Relaxed structures: ZnAl2O4

In ZnAl2O4, a fraction x of the Zn atoms was replaced by Mg. Every composition used one cell of 14 atoms with 2 of these sites, and the atoms and the lattice relaxed.

MgAl2O4 (Fd-3m), relaxed in PBEsol (GPAW):
{"group": "Fd-3m", "origin": 2, "cell": {"a": 8.129}, "sites": [["Al", "16d", 0, 0, 0.5], ["Mg", "8a", 0.125, 0.125, 0.125], ["O", "32e", 0.0134, 0.0134, 0.7366]]}
